Relaxed structures: Pt2Si3

In Pt2Si3, one Si atom in 18 (4-fold site) was replaced by Ti, W or Re. All runs used one cell of 30 atoms, in which the atoms and the lattice relaxed.

Ti substituting for Si (4-fold site) in Pt2Si3 (P63/mmc), 1 in 18, relaxed in r2SCAN:
{"group": "P31m", "cell": {"a": 6.803, "c": 12.007}, "sites": [["Pt", "1a", 0, 0, 0.1364], ["Pt", "1a", 0, 0, 0.3649], ["Pt", "2b", "1/3", "2/3", 0.1356], ["Pt", "2b", "1/3", "2/3", 0.3613], ["Pt", "3c", 0, 0.3312, 0.8631], ["Pt", "3c", 0, 0.3497, 0.6375], ["Si", "1a", 0, 0, 0.9359], ["Si", "2b", "1/3", "2/3", 0.5617], ["Si", "2b", "1/3", "2/3", 0.9335], ["Si", "3c", 0, 0.3336, 0.0646], ["Si", "3c", 0, 0.334, 0.4341], ["Si", "3c", 0, 0.6688, 0.2516], ["Si", "3c", 0, 0.6713, 0.7505], ["Ti", "1a", 0, 0, 0.5742]]}

Ti substituting for Si (4-fold site) in Pt2Si3 (P63/mmc), 1 in 18, relaxed in PBEsol:
{"group": "P31m", "cell": {"a": 6.788, "c": 11.969}, "sites": [["Pt", "1a", 0, 0, 0.1366], ["Pt", "1a", 0, 0, 0.3641], ["Pt", "2b", "1/3", "2/3", 0.1364], ["Pt", "2b", "1/3", "2/3", 0.3614], ["Pt", "3c", 0, 0.3314, 0.8628], ["Pt", "3c", 0, 0.3487, 0.638], ["Si", "1a", 0, 0, 0.9349], ["Si", "2b", "1/3", "2/3", 0.5629], ["Si", "2b", "1/3", "2/3", 0.9329], ["Si", "3c", 0, 0.3333, 0.4339], ["Si", "3c", 0, 0.3337, 0.0655], ["Si", "3c", 0, 0.6685, 0.2512], ["Si", "3c", 0, 0.6718, 0.7498], ["Ti", "1a", 0, 0, 0.5739]]}

W substituting for Si (4-fold site) in Pt2Si3 (P63/mmc), 1 in 18, relaxed in r2SCAN:
{"group": "P31m", "cell": {"a": 6.818, "c": 12.01}, "sites": [["Pt", "1a", 0, 0, 0.137], ["Pt", "1a", 0, 0, 0.3649], ["Pt", "2b", "1/3", "2/3", 0.137], ["Pt", "2b", "1/3", "2/3", 0.3635], ["Pt", "3c", 0, 0.3272, 0.8652], ["Pt", "3c", 0, 0.35, 0.639], ["Si", "1a", 0, 0, 0.938], ["Si", "2b", "1/3", "2/3", 0.5647], ["Si", "2b", "1/3", "2/3", 0.9341], ["Si", "3c", 0, 0.3344, 0.0662], ["Si", "3c", 0, 0.3354, 0.4353], ["Si", "3c", 0, 0.6684, 0.2494], ["Si", "3c", 0, 0.6754, 0.7411], ["W", "1a", 0, 0, 0.5731]]}

W substituting for Si (4-fold site) in Pt2Si3 (P63/mmc), 1 in 18, relaxed in PBEsol:
{"group": "P31m", "cell": {"a": 6.804, "c": 11.966}, "sites": [["Pt", "1a", 0, 0, 0.6354], ["Pt", "1a", 0, 0, 0.8626], ["Pt", "2b", "1/3", "2/3", 0.6371], ["Pt", "2b", "1/3", "2/3", 0.8628], ["Pt", "3c", 0, 0.6502, 0.3607], ["Pt", "3c", 0, 0.6725, 0.1356], ["Si", "1a", 0, 0, 0.063], ["Si", "2b", "1/3", "2/3", 0.0673], ["Si", "2b", "1/3", "2/3", 0.4348], ["Si", "3c", 0, 0.3249, 0.2574], ["Si", "3c", 0, 0.3319, 0.7504], ["Si", "3c", 0, 0.6652, 0.5654], ["Si", "3c", 0, 0.6657, 0.9333], ["W", "1a", 0, 0, 0.4265]]}

Re substituting for Si (4-fold site) in Pt2Si3 (P63/mmc), 1 in 18, relaxed in r2SCAN:
{"group": "P31m", "cell": {"a": 6.736, "c": 12.268}, "sites": [["Pt", "1a", 0, 0, 0.6637], ["Pt", "1a", 0, 0, 0.8784], ["Pt", "2b", "1/3", "2/3", 0.6301], ["Pt", "2b", "1/3", "2/3", 0.8569], ["Pt", "3c", 0, 0.6546, 0.133], ["Pt", "3c", 0, 0.6601, 0.3546], ["Re", "1a", 0, 0, 0.4474], ["Si", "1a", 0, 0, 0.0721], ["Si", "2b", "1/3", "2/3", 0.0577], ["Si", "2b", "1/3", "2/3", 0.4326], ["Si", "3c", 0, 0.333, 0.2573], ["Si", "3c", 0, 0.3334, 0.7562], ["Si", "3c", 0, 0.6635, 0.9355], ["Si", "3c", 0, 0.6838, 0.558]]}

Re substituting for Si (4-fold site) in Pt2Si3 (P63/mmc), 1 in 18, relaxed in PBEsol:
{"group": "P31m", "cell": {"a": 6.717, "c": 12.238}, "sites": [["Pt", "1a", 0, 0, 0.1213], ["Pt", "1a", 0, 0, 0.3354], ["Pt", "2b", "1/3", "2/3", 0.1437], ["Pt", "2b", "1/3", "2/3", 0.3691], ["Pt", "3c", 0, 0.3384, 0.6459], ["Pt", "3c", 0, 0.3458, 0.8662], ["Re", "1a", 0, 0, 0.5508], ["Si", "1a", 0, 0, 0.9265], ["Si", "2b", "1/3", "2/3", 0.5681], ["Si", "2b", "1/3", "2/3", 0.9417], ["Si", "3c", 0, 0.3163, 0.4411], ["Si", "3c", 0, 0.3368, 0.0648], ["Si", "3c", 0, 0.6659, 0.2453], ["Si", "3c", 0, 0.6676, 0.7436]]}

Re substituting for Si (4-fold site) in Pt2Si3 (P63/mmc), 1 in 18, relaxed in r2SCAN+SOC:
{"group": "P31m", "cell": {"a": 6.738, "c": 12.218}, "sites": [["Pt", "1a", 0, 0, 0.6605], ["Pt", "1a", 0, 0, 0.8762], ["Pt", "2b", "1/3", "2/3", 0.631], ["Pt", "2b", "1/3", "2/3", 0.8577], ["Pt", "3c", 0, 0.6578, 0.1333], ["Pt", "3c", 0, 0.6586, 0.3554], ["Re", "1a", 0, 0, 0.4453], ["Si", "1a", 0, 0, 0.0705], ["Si", "2b", "1/3", "2/3", 0.059], ["Si", "2b", "1/3", "2/3", 0.4329], ["Si", "3c", 0, 0.3319, 0.257], ["Si", "3c", 0, 0.3333, 0.7558], ["Si", "3c", 0, 0.6638, 0.9353], ["Si", "3c", 0, 0.681, 0.5587]]}
